Relaxed structures: Ca2Pd3Bi

The amount of Sr in Ca2Pd3Bi was varied, by putting it in place of one Ca atom in cells of 48, 24 and 12 atoms. In each cell the atoms and the lattice relaxed.

Ca2Pd3Bi (R-3m), relaxed in vdW-DF-cx (Quantum ESPRESSO):
{"group": "R-3m", "cell": {"a": 5.644, "c": 13.482}, "sites": [["Bi", "3a", 0, 0, 0], ["Ca", "6c", 0, 0, 0.3778], ["Pd", "9d", 0, 0.5, 0.5]]}

Ca2Pd3Bi (R-3m), relaxed in HSE06 (our DFT code):
{"group": "R-3m", "cell": {"a": 5.786, "c": 13.289}, "sites": [["Bi", "3a", 0, 0, 0], ["Ca", "6c", 0, 0, 0.3738], ["Pd", "9d", 0, 0.5, 0.5]]}

Ca2Pd3Bi (R-3m), relaxed in rev-vdW-DF2 (CP2K):
{"group": "R-3m", "cell": {"a": 5.687, "c": 13.874}, "sites": [["Bi", "3a", 0, 0, 0], ["Ca", "6c", 0, 0, 0.3798], ["Pd", "9d", 0, 0.5, 0.5]]}

Sr substituting for Ca in Ca2Pd3Bi (R-3m), 6.25% Sr, relaxed in r2SCAN (our DFT code):
{"group": "R3m", "cell": {"a": 11.393, "c": 27.195}, "sites": [["Bi", "3a", 0, 0, 0.5001], ["Bi", "3a", 0, 0, 0.9999], ["Bi", "9b", 0.0026, 0.5013, 0.4998], ["Bi", "9b", 0.1667, 0.3334, 0.3333], ["Ca", "3a", 0, 0, 0.3146], ["Ca", "3a", 0, 0, 0.6883], ["Ca", "3a", 0, 0, 0.8109], ["Ca", "9b", 0.0003, 0.5001, 0.3113], ["Ca", "9b", 0.0013, 0.5006, 0.6883], ["Ca", "9b", 0.1669, 0.3337, 0.5221], ["Ca", "9b", 0.1678, 0.3357, 0.1441], ["Pd", "9b", 0.083, 0.166, 0.9167], ["Pd", "9b", 0.0834, 0.1668, 0.4167], ["Pd", "9b", 0.1665, 0.0832, 0.5833], ["Pd", "9b", 0.168, 0.084, 0.0823], ["Pd", "18c", 0.081, 0.4138, 0.9173], ["Pd", "18c", 0.0835, 0.4166, 0.4164], ["Sr", "3a", 0, 0, 0.1907]]}

Sr substituting for Ca in Ca2Pd3Bi (R-3m), 6.25% Sr, relaxed in PBEsol (our DFT code):
{"group": "R3m", "cell": {"a": 11.297, "c": 26.935}, "sites": [["Bi", "3a", 0, 0, 0.5], ["Bi", "3a", 0, 0, 0], ["Bi", "9b", 0.0024, 0.5012, 0.4998], ["Bi", "9b", 0.1667, 0.3334, 0.3333], ["Ca", "3a", 0, 0, 0.3137], ["Ca", "3a", 0, 0, 0.6886], ["Ca", "3a", 0, 0, 0.8107], ["Ca", "9b", 0.0002, 0.5001, 0.3111], ["Ca", "9b", 0.0009, 0.5005, 0.6886], ["Ca", "9b", 0.1668, 0.3336, 0.5223], ["Ca", "9b", 0.1677, 0.3353, 0.1439], ["Pd", "9b", 0.0831, 0.1661, 0.9167], ["Pd", "9b", 0.0834, 0.1668, 0.4167], ["Pd", "9b", 0.1665, 0.0833, 0.5833], ["Pd", "9b", 0.1679, 0.0839, 0.0825], ["Pd", "18c", 0.0813, 0.4142, 0.9172], ["Pd", "18c", 0.0835, 0.4167, 0.4164], ["Sr", "3a", 0, 0, 0.1906]]}

Sr substituting for Ca in Ca2Pd3Bi (R-3m), 12.5% Sr, relaxed in r2SCAN (our DFT code):
{"group": "R3m", "cell": {"a": 11.424, "c": 13.594}, "sites": [["Bi", "3a", 0, 0, 0], ["Bi", "9b", 0.0025, 0.5012, 0.0006], ["Ca", "3a", 0, 0, 0.3714], ["Ca", "9b", 0.0008, 0.5004, 0.6235], ["Ca", "9b", 0.1678, 0.3356, 0.7117], ["Pd", "9b", 0.083, 0.1661, 0.1666], ["Pd", "9b", 0.168, 0.084, 0.8356], ["Pd", "18c", 0.0811, 0.4136, 0.1659], ["Sr", "3a", 0, 0, 0.6194]]}

Sr substituting for Ca in Ca2Pd3Bi (R-3m), 12.5% Sr, relaxed in PBEsol (our DFT code):
{"group": "R3m", "cell": {"a": 11.327, "c": 13.459}, "sites": [["Bi", "3a", 0, 0, 0.9999], ["Bi", "9b", 0.0022, 0.5011, 0.0004], ["Ca", "3a", 0, 0, 0.373], ["Ca", "9b", 0.0007, 0.5003, 0.6229], ["Ca", "9b", 0.1677, 0.3353, 0.7119], ["Pd", "9b", 0.0831, 0.1661, 0.1666], ["Pd", "9b", 0.1678, 0.0839, 0.8352], ["Pd", "18c", 0.0815, 0.4141, 0.166], ["Sr", "3a", 0, 0, 0.6195]]}

Sr substituting for Ca in Ca2Pd3Bi (R-3m), 25% Sr, relaxed in r2SCAN (our DFT code):
12
Lattice="-2.865 4.9623 0 2.865 4.9623 0 0 -3.3082 -9.1067" pbc="T T T"
Ca 0 0 -8.551
Pd -1.425 2.485 -6.87
Pd 1.425 2.485 -6.87
Pd 0 4.954 -6.87
Ca 0 0 -5.227
Bi 0 3.308 -4.571
Sr 0 6.616 -3.89
Pd 0 1.662 -2.239
Pd -1.426 4.132 -2.239
Pd 1.426 4.132 -2.239
Ca 0 6.616 -0.517
Bi 0 0 -0.003

Sr substituting for Ca in Ca2Pd3Bi (R-3m), 25% Sr, relaxed in PBEsol (our DFT code):
12
Lattice="-2.8393 4.9179 0 2.8393 4.9179 0 0 -3.2786 -9.0108" pbc="T T T"
Ca 0 0 -8.445
Pd -1.413 2.463 -6.791
Pd 1.413 2.463 -6.791
Pd 0 4.91 -6.791
Ca 0 0 -5.167
Bi 0 3.279 -4.519
Sr 0 6.557 -3.852
Pd 0 1.645 -2.223
Pd -1.415 4.095 -2.223
Pd 1.415 4.095 -2.223
Ca 0 6.557 -0.531
Bi 0 0 -0.002

Sr substituting for Ca in Ca2Pd3Bi (R-3m), 25% Sr, relaxed in vdW-DF-cx (Quantum ESPRESSO):
12
Lattice="-2.8411 4.921 0 2.8411 4.921 0 0 -3.2807 -9.0381" pbc="T T T"
Ca 0 0 -8.467
Pd -1.414 2.464 -6.812
Pd 1.414 2.464 -6.812
Pd 0 4.913 -6.812
Ca 0 0 -5.18
Bi 0 3.281 -4.533
Sr 0 6.561 -3.867
Pd 0 1.646 -2.229
Pd -1.416 4.098 -2.229
Pd 1.416 4.098 -2.229
Ca 0 6.561 -0.538
Bi 0 0 -0.002

Sr substituting for Ca in Ca2Pd3Bi (R-3m), 25% Sr, relaxed in HSE06 (our DFT code):
12
Lattice="-2.9178 5.0537 0 2.9178 5.0537 0 0 -3.3692 -8.9017" pbc="T T T"
Ca 0 0 -8.399
Pd -1.452 2.531 -6.713
Pd 1.452 2.531 -6.713
Pd 0 5.046 -6.713
Ca 0 0 -5.043
Bi 0 3.369 -4.469
Sr 0 6.738 -3.839
Pd 0 1.688 -2.205
Pd -1.456 4.21 -2.205
Pd 1.456 4.21 -2.205
Ca 0 6.738 -0.448
Bi 0 0 -0.008

Sr substituting for Ca in Ca2Pd3Bi (R-3m), 25% Sr, relaxed in rev-vdW-DF2 (CP2K):
12
Lattice="-2.8629 4.9588 0 2.8629 4.9588 0 0 -3.3058 -9.3154" pbc="T T T"
Bi 0 6.612 -9.312
Ca 0 0 -8.729
Pd -1.423 2.484 -7.025
Pd 1.423 2.484 -7.025
Pd 0 4.949 -7.025
Ca 0 0 -5.405
Bi 0 3.306 -4.67
Sr 0 6.612 -3.954
Pd 0 1.663 -2.28
Pd -1.423 4.127 -2.28
Pd 1.423 4.127 -2.28
Ca 0 6.612 -0.562
